Relaxed structures: BaI2

In BaI2, every I atom was replaced by Cl or Br. Each began in the structure of BaI2, and the atoms and the lattice relaxed within its symmetry.

BaI2 (Pnma), relaxed in PBEsol+D3 (SIESTA):
{"group": "Pnma", "cell": {"a": 8.668, "b": 5.297, "c": 10.488}, "sites": [["Ba", "4c", 0.2456, 0.25, 0.8834], ["I", "4c", 0.0258, 0.25, 0.1704], ["I", "4c", 0.1449, 0.25, 0.5697]]}

BaBr2 (Pnma), relaxed in PBEsol+D3 (SIESTA):
{"group": "Pnma", "cell": {"a": 8.063, "b": 4.939, "c": 9.789}, "sites": [["Ba", "4c", 0.2462, 0.25, 0.8832], ["Br", "4c", 0.0279, 0.25, 0.1724], ["Br", "4c", 0.1455, 0.25, 0.5695]]}
